Relaxed structures: AsP3

Sheets with different numbers of layers were taken from layered AsP3, stacked as in the bulk. Each sheet stands free in vacuum, and its atoms and in-plane lattice relaxed.

AsP3 (Pm), relaxed in r2SCAN+D3(BJ) (doubtful: the cell's symmetry or starting geometry may have kept it from a lower structure):
{"group": "Pm", "cell": {"a": 4.418, "b": 3.428, "c": 5.584, "beta": 108.43}, "sites": [["As", "1a", 0.9678, 0, 0.0184], ["P", "1a", 0.8484, 0, 0.5687], ["P", "1b", 0.3556, 0.5, 0.0812], ["P", "1b", 0.4934, 0.5, 0.5032]]}

AsP3 (Pm), relaxed in rVV10:
{"group": "Pm", "cell": {"a": 4.388, "b": 3.525, "c": 5.647, "beta": 106.55}, "sites": [["As", "1a", 0.9648, 0, 0.0185], ["P", "1a", 0.8503, 0, 0.5653], ["P", "1b", 0.359, 0.5, 0.0835], ["P", "1b", 0.4913, 0.5, 0.5041]]}

A sheet of AsP3 (Pm), 1 layer, relaxed in r2SCAN+D3(BJ):
4
Lattice="3.3432 0 0 0 5.7844 0 0 0 14.3245" pbc="T T F"
P 0 1.962 6.497
P 1.672 4.906 6.497
P 1.672 1.014 7.691
As 0 3.924 7.83

A sheet of AsP3 (Pm), 1 layer, relaxed in rVV10:
4
Lattice="3.3966 0 0 0 5.8774 0 0 0 14.3245" pbc="T T F"
P 0 1.989 6.487
P 1.698 4.99 6.487
P 1.698 1.029 7.697
As 0 3.988 7.845

A sheet of AsP3 (Pm), 2 layers, relaxed in r2SCAN+D3(BJ):
8
Lattice="3.3471 0 0 0 5.7886 0 0 0 18.3488" pbc="T T F"
P 0 1.934 6.109
P 1.674 4.885 6.103
P 1.674 0.987 7.302
As 0 3.902 7.434
P 0 0.125 10.911
P 1.674 3.067 10.918
P 1.674 4.965 12.104
As 0 2.085 12.248

A sheet of AsP3 (Pm), 2 layers, relaxed in rVV10:
8
Lattice="3.4079 0 0 0 5.8945 0 0 0 18.3488" pbc="T T F"
P 1.704 4.983 6.144
P 0 1.966 6.151
P 1.704 1.006 7.36
As 0 3.976 7.497
P 0 0.121 10.849
P 1.704 3.126 10.858
P 1.704 5.053 12.057
As 0 2.121 12.212

A sheet of AsP3 (Pm), 3 layers, relaxed in r2SCAN+D3(BJ):
12
Lattice="3.3481 0 0 0 5.7914 0 0 0 22.3731" pbc="T T F"
P 0 1.961 5.731
P 1.674 4.914 5.725
P 1.674 1.014 6.924
As 0 3.929 7.055
P 0 0.083 10.527
P 1.674 3.03 10.528
P 1.674 4.926 11.719
As 0 2.047 11.856
P 1.674 1.189 15.317
P 0 4.039 15.309
P 1.674 3.089 16.501
As 0 0.207 16.647

A sheet of AsP3 (Pm), 3 layers, relaxed in rVV10:
12
Lattice="3.412 0 0 0 5.9048 0 0 0 22.3731" pbc="T T F"
P 0 1.991 5.836
P 1.706 5.016 5.832
P 1.706 1.031 7.046
As 0 4.004 7.183
P 0 0.075 10.507
P 1.706 3.091 10.514
P 1.706 5.018 11.716
As 0 2.081 11.863
P 1.706 1.224 15.2
P 0 4.12 15.19
P 1.706 3.154 16.397
As 0 0.218 16.553

A sheet of AsP3 (Pm), 4 layers, relaxed in r2SCAN+D3(BJ) (doubtful: the cell's symmetry or starting geometry may have kept it from a lower structure):
16
Lattice="3.4112 0 0 0 5.8718 0 0 0 26.3975" pbc="T T F"
P 0 1.951 6.41
P 1.706 4.962 6.403
P 1.706 1.001 7.595
As 0 3.956 7.712
P 0 0.073 10.939
P 1.706 3.157 10.909
P 1.706 5.041 12.103
As 0 2.118 12.153
P 1.706 1.168 14.242
P 0 4.052 14.183
P 1.706 3.112 15.329
As 0 0.165 15.516
P 0 2.202 18.662
P 1.706 5.199 18.67
P 1.706 1.246 19.842
As 0 4.201 19.977

A sheet of AsP3 (Pm), 4 layers, relaxed in rVV10:
16
Lattice="3.4756 0 0 0 5.9683 0 0 0 26.3975" pbc="T T F"
P 0 2.005 6.317
P 1.738 5.084 6.31
P 1.738 1.049 7.513
As 0 4.054 7.636
P 0 0.08 10.534
P 1.738 3.153 10.55
P 1.738 5.1 11.706
As 0 2.125 11.856
P 1.738 1.222 14.534
P 0 4.126 14.504
P 1.738 3.175 15.678
As 0 0.199 15.841
P 0 2.204 18.78
P 1.738 5.26 18.793
P 1.738 1.238 19.973
As 0 4.244 20.12
